Relaxed structures: In3Ga2P5

Films of In3Ga2P5 with (100) faces were cut to different thicknesses. Each has the bulk's composition, and bare surfaces. Indices refer to the conventional cell of the ordered crystal (C2). On the cubic axes of the simpler crystal in which Ga and In aren't told apart, (100) is of the type {310}. The in-plane lattice was held at the bulk's, and all atoms relaxed.

The (100) surface of In3Ga2P5 (C2), 4.5 Å film, relaxed in r2SCAN (VASP):
10
Lattice="5.7248 0 0 0 9.0152 0 0 0 16.7134" pbc="T T F"
P 0.861 1.238 6.678
In 1.191 6.696 6.961
Ga 4.871 2.902 7.081
P 2.797 1.762 7.607
P 0.171 4.482 8.357
In 4.718 8.99 8.357
P 2.797 7.203 9.107
Ga 4.871 6.063 9.632
In 1.191 2.268 9.753
P 0.861 7.727 10.035

The (100) surface of In3Ga2P5 (C2), 4.5 Å film, relaxed in PBEsol (VASP):
10
Lattice="5.7027 0 0 0 8.9837 0 0 0 16.7134" pbc="T T F"
P 0.984 1.209 6.704
In 0.949 6.94 6.996
Ga 4.997 2.858 7.138
P 2.757 1.963 7.716
P 0.407 4.467 8.357
In 4.456 8.959 8.357
P 2.757 6.97 8.998
Ga 4.997 6.075 9.576
In 0.949 1.994 9.718
P 0.984 7.725 10.009

The (100) surface of In3Ga2P5 (C2), 9.0 Å film, relaxed in r2SCAN (VASP):
20
Lattice="5.7248 0 0 0 9.0152 0 0 0 21.2238" pbc="T T F"
Ga 4.694 2.165 6.019
P 0.981 8.807 6.661
P 2.612 1.189 7.265
In 1.398 6.6 7.886
P 0.003 4.496 8.08
In 4.657 9.007 8.48
In 1.626 2.762 9.084
P 3.28 7.117 9.498
Ga 4.684 5.272 10.074
P 0.395 0.903 10.366
P 3.257 3.529 10.858
Ga 1.822 8.176 11.15
P 0.417 6.33 11.726
In 4.488 1.67 12.14
In 1.795 4.44 12.743
P 2.865 8.951 13.144
In 4.261 6.847 13.338
P 5.474 3.243 13.959
P 3.843 4.641 14.563
Ga 1.832 2.267 15.204

The (100) surface of In3Ga2P5 (C2), 9.0 Å film, relaxed in PBEsol (VASP):
20
Lattice="5.7027 0 0 0 8.9837 0 0 0 21.2238" pbc="T T F"
Ga 4.879 2.151 6.261
P 0.948 8.791 6.686
P 2.597 1.199 7.246
In 1.337 6.59 7.926
P 5.679 4.462 8.076
In 4.603 8.969 8.509
In 1.62 2.748 9.077
P 3.242 7.082 9.514
Ga 4.656 5.237 10.079
P 0.378 0.91 10.362
P 3.229 3.506 10.862
Ga 1.805 8.163 11.145
P 0.391 6.318 11.709
In 4.472 1.668 12.146
In 1.751 4.432 12.715
P 2.828 8.939 13.148
In 4.189 6.81 13.298
P 5.449 3.218 13.977
P 3.799 4.61 14.537
Ga 2.028 2.265 14.963

The (100) surface of In3Ga2P5 (C2), 13.5 Å film, relaxed in r2SCAN (VASP):
30
Lattice="5.7248 0 0 0 9.0152 0 0 0 25.7341" pbc="T T F"
Ga 4.724 2.216 6.008
P 0.976 8.833 6.611
P 2.596 1.232 7.232
In 1.36 6.603 7.825
P 0.018 4.472 8.12
In 4.61 9.014 8.409
In 1.666 2.75 9.141
P 3.251 7.106 9.433
Ga 4.67 5.303 10.082
P 0.368 0.85 10.284
P 3.263 3.619 10.956
Ga 1.729 8.067 11.06
P 0.322 6.271 11.783
In 4.571 1.752 12.072
In 1.778 4.457 12.867
P 2.965 8.965 12.867
In 4.571 7.163 13.662
P 0.322 2.643 13.951
Ga 1.729 0.848 14.674
P 3.263 5.295 14.778
P 0.368 8.065 15.45
Ga 4.67 3.611 15.653
P 3.251 1.808 16.301
In 1.666 6.164 16.593
In 4.61 8.916 17.325
P 0.018 4.443 17.614
In 1.36 2.312 17.91
P 2.596 7.683 18.502
P 0.976 0.081 19.123
Ga 4.724 6.699 19.727

The (100) surface of In3Ga2P5 (C2), 13.5 Å film, relaxed in PBEsol (VASP):
30
Lattice="5.7027 0 0 0 8.9837 0 0 0 25.7341" pbc="T T F"
Ga 4.905 2.212 6.254
P 0.952 8.823 6.645
P 2.588 1.247 7.228
In 1.31 6.595 7.864
P 0.005 4.438 8.128
In 4.567 8.976 8.445
In 1.666 2.733 9.152
P 3.223 7.072 9.45
Ga 4.644 5.271 10.089
P 0.359 0.852 10.296
P 3.235 3.602 10.969
Ga 1.707 8.035 11.064
P 0.306 6.245 11.783
In 4.541 1.743 12.081
In 1.756 4.442 12.867
P 2.937 8.933 12.867
In 4.541 7.14 13.653
P 0.306 2.638 13.951
Ga 1.707 0.848 14.671
P 3.235 5.281 14.765
P 0.359 8.031 15.438
Ga 4.644 3.612 15.645
P 3.223 1.811 16.284
In 1.666 6.15 16.582
In 4.567 8.89 17.289
P 0.005 4.446 17.606
In 1.31 2.288 17.87
P 2.588 7.636 18.506
P 0.952 0.06 19.089
Ga 4.905 6.672 19.48

The (100) surface of In3Ga2P5 (C2), 18.0 Å film, relaxed in r2SCAN (VASP):
40
Lattice="5.7248 0 0 0 9.0152 0 0 0 30.2445" pbc="T T F"
Ga 4.701 2.203 6.001
P 0.975 8.814 6.599
P 2.592 1.213 7.221
In 1.362 6.594 7.824
P 0.009 4.476 8.128
In 4.618 9.001 8.401
In 1.661 2.744 9.12
P 3.248 7.104 9.432
Ga 4.662 5.308 10.093
P 0.377 0.842 10.275
P 3.256 3.604 10.932
Ga 1.742 8.065 11.067
P 0.311 6.294 11.792
In 4.554 1.727 12.045
In 1.749 4.452 12.815
P 2.97 8.948 12.89
In 4.609 7.172 13.725
P 0.302 2.637 13.912
Ga 1.709 0.874 14.668
P 3.253 5.256 14.703
P 0.39 8.141 15.542
Ga 4.572 3.507 15.577
P 3.165 1.745 16.333
In 1.747 6.224 16.519
P 0.108 4.449 17.354
In 4.612 8.945 17.43
In 1.692 2.654 18.199
P 3.173 7.103 18.452
Ga 4.605 5.332 19.177
P 0.393 0.778 19.312
P 3.24 3.54 19.97
Ga 1.8 8.088 20.152
P 0.386 6.293 20.813
In 4.523 1.637 21.125
In 1.755 4.396 21.843
P 2.871 8.921 22.116
In 4.224 6.803 22.421
P 5.455 3.169 23.023
P 3.837 4.583 23.646
Ga 1.839 2.179 24.244

The (100) surface of In3Ga2P5 (C2), 18.0 Å film, relaxed in PBEsol (VASP):
40
Lattice="5.7027 0 0 0 8.9837 0 0 0 30.2445" pbc="T T F"
Ga 4.902 2.234 6.272
P 0.957 8.825 6.633
P 2.593 1.246 7.221
In 1.312 6.605 7.861
P 0 4.455 8.14
In 4.578 8.976 8.44
In 1.665 2.739 9.136
P 3.221 7.081 9.449
Ga 4.635 5.287 10.102
P 0.372 0.854 10.291
P 3.231 3.597 10.953
Ga 1.725 8.043 11.077
P 0.294 6.278 11.797
In 4.527 1.724 12.059
In 1.727 4.446 12.823
P 2.947 8.919 12.898
In 4.578 7.148 13.727
P 0.293 2.633 13.915
Ga 1.691 0.873 14.671
P 3.227 5.24 14.706
P 0.375 8.11 15.539
Ga 4.542 3.493 15.574
P 3.144 1.733 16.329
In 1.727 6.202 16.518
P 0.096 4.431 17.346
In 4.578 8.904 17.421
In 1.676 2.642 18.186
P 3.145 7.072 18.448
Ga 4.576 5.307 19.167
P 0.379 0.77 19.291
P 3.224 3.513 19.953
Ga 1.784 8.063 20.142
P 0.369 6.269 20.796
In 4.516 1.627 21.109
In 1.726 4.374 21.805
P 2.851 8.895 22.105
In 4.163 6.745 22.383
P 5.444 3.12 23.023
P 3.809 4.525 23.611
Ga 2.05 2.132 23.972
